Relaxed structures: MgZn4S4Se

A uniaxial stress strained MgZn4S4Se along [0001]. Positive strain is tensile. Indices refer to the conventional cell of the ordered crystal (R3m). The atoms and the rest of the lattice relaxed, so that the only stress is the imposed one.

MgZn4S4Se (R3m), +1.5% uniaxial strain along [0001], relaxed in PBE (VASP):
{"group": "R3m", "cell": {"a": 3.901, "c": 49.106}, "sites": [["Mg", "3a", 0, 0, 0.2639], ["S", "3a", 0, 0, 0.0842], ["S", "3a", 0, 0, 0.2132], ["S", "3a", 0, 0, 0.4818], ["S", "3a", 0, 0, 0.6863], ["Se", "3a", 0, 0, 0.953], ["Zn", "3a", 0, 0, 0.0037], ["Zn", "3a", 0, 0, 0.1325], ["Zn", "3a", 0, 0, 0.5302], ["Zn", "3a", 0, 0, 0.7347]]}

MgZn4S4Se (R3m), +3% uniaxial strain along [0001], relaxed in PBE (VASP):
{"group": "R3m", "cell": {"a": 3.888, "c": 49.832}, "sites": [["Mg", "3a", 0, 0, 0.2638], ["S", "3a", 0, 0, 0.0843], ["S", "3a", 0, 0, 0.2133], ["S", "3a", 0, 0, 0.4819], ["S", "3a", 0, 0, 0.6865], ["Se", "3a", 0, 0, 0.9532], ["Zn", "3a", 0, 0, 0.0035], ["Zn", "3a", 0, 0, 0.1323], ["Zn", "3a", 0, 0, 0.5299], ["Zn", "3a", 0, 0, 0.7346]]}

MgZn4S4Se (R3m), +4.5% uniaxial strain along [0001], relaxed in PBE (VASP):
{"group": "R3m", "cell": {"a": 3.876, "c": 50.558}, "sites": [["Mg", "3a", 0, 0, 0.2638], ["S", "3a", 0, 0, 0.0844], ["S", "3a", 0, 0, 0.2135], ["S", "3a", 0, 0, 0.482], ["S", "3a", 0, 0, 0.6866], ["Se", "3a", 0, 0, 0.9533], ["Zn", "3a", 0, 0, 0.0034], ["Zn", "3a", 0, 0, 0.1321], ["Zn", "3a", 0, 0, 0.5298], ["Zn", "3a", 0, 0, 0.7344]]}

MgZn4S4Se (R3m), +4.5% uniaxial strain along [0001], other dimensions held, relaxed in PBE (VASP):
{"group": "R3m", "cell": {"a": 3.915, "c": 50.558}, "sites": [["Mg", "3a", 0, 0, 0.2639], ["S", "3a", 0, 0, 0.0843], ["S", "3a", 0, 0, 0.2134], ["S", "3a", 0, 0, 0.4819], ["S", "3a", 0, 0, 0.6865], ["Se", "3a", 0, 0, 0.9531], ["Zn", "3a", 0, 0, 0.0035], ["Zn", "3a", 0, 0, 0.1322], ["Zn", "3a", 0, 0, 0.5299], ["Zn", "3a", 0, 0, 0.7345]]}
